Relaxed structures: Ni3Si

One point defect at a time was put into strained Ni3Si: Si vacancy; Ni vacancy (site 1 of 2); Ni vacancy (site 2 of 2). The perfect cell has 32 atoms. Its lattice was held, and the atoms relaxed.

Ni3Si (P4/mmm), under +2% of biaxial strain in the (001) plane, relaxed in PBEsol (VASP):
{"group": "P4/mmm", "cell": {"a": 3.53, "c": 3.388}, "sites": [["Ni", "1c", 0.5, 0.5, 0], ["Ni", "2e", 0, 0.5, 0.5], ["Si", "1a", 0, 0, 0]]}

A neutral Si vacancy in Ni3Si (P4/mmm), under +2% of biaxial strain in the (001) plane, 32-atom cell, spin-polarized, relaxed in PBEsol (VASP):
{"group": "I4/mmm", "cell": {"a": 7.06, "c": 13.552}, "sites": [["Ni", "8f", 0.25, 0.25, 0.25], ["Ni", "8h", 0.2463, 0.2463, 0.5], ["Ni", "16n", 0, 0.2485, 0.3735], ["Ni", "16n", 0, 0.2522, 0.1236], ["Si", "2b", 0, 0, 0.5], ["Si", "4c", 0, 0.5, 0], ["Si", "4d", 0, 0.5, 0.25], ["Si", "4e", 0, 0, 0.2443]]}

A neutral Ni vacancy (site 1 of 2) in Ni3Si (P4/mmm), under +2% of biaxial strain in the (001) plane, 32-atom cell, relaxed in PBEsol (VASP):
{"group": "Immm", "cell": {"a": 7.06, "b": 7.06, "c": 13.552}, "sites": [["Ni", "2a", 0, 0, 0], ["Ni", "2c", 0, 0, 0.5], ["Ni", "2d", 0, 0.5, 0], ["Ni", "4i", 0, 0, 0.2507], ["Ni", "4j", 0, 0.5, 0.2501], ["Ni", "8k", 0.25, 0.25, 0.25], ["Ni", "8l", 0, 0.2502, 0.1251], ["Ni", "8l", 0, 0.258, 0.3774], ["Ni", "8n", 0.2496, 0.2536, 0.5], ["Si", "8m", 0.2488, 0.5, 0.3759], ["Si", "8m", 0.2493, 0, 0.3755]]}

A neutral Ni vacancy (site 2 of 2) in Ni3Si (P4/mmm), under +2% of biaxial strain in the (001) plane, 32-atom cell, relaxed in PBEsol (VASP):
{"group": "I4/mmm", "cell": {"a": 7.06, "c": 13.552}, "sites": [["Ni", "2a", 0, 0, 0], ["Ni", "4c", 0, 0.5, 0], ["Ni", "4d", 0, 0.5, 0.25], ["Ni", "4e", 0, 0, 0.252], ["Ni", "16n", 0, 0.247, 0.3786], ["Ni", "16n", 0, 0.2501, 0.1254], ["Si", "8f", 0.25, 0.25, 0.25], ["Si", "8h", 0.2491, 0.2491, 0]]}

A neutral Ni vacancy (site 2 of 2) in Ni3Si (P4/mmm), under +2% of biaxial strain in the (001) plane, 32-atom cell, relaxed in PBE (CP2K):
{"group": "I4/mmm", "cell": {"a": 7.06, "c": 13.993}, "sites": [["Ni", "2a", 0, 0, 0], ["Ni", "4c", 0, 0.5, 0], ["Ni", "4d", 0, 0.5, 0.25], ["Ni", "4e", 0, 0, 0.2518], ["Ni", "16n", 0, 0.2471, 0.3785], ["Ni", "16n", 0, 0.2501, 0.1253], ["Si", "8f", 0.25, 0.25, 0.25], ["Si", "8h", 0.2494, 0.2494, 0.5]]}
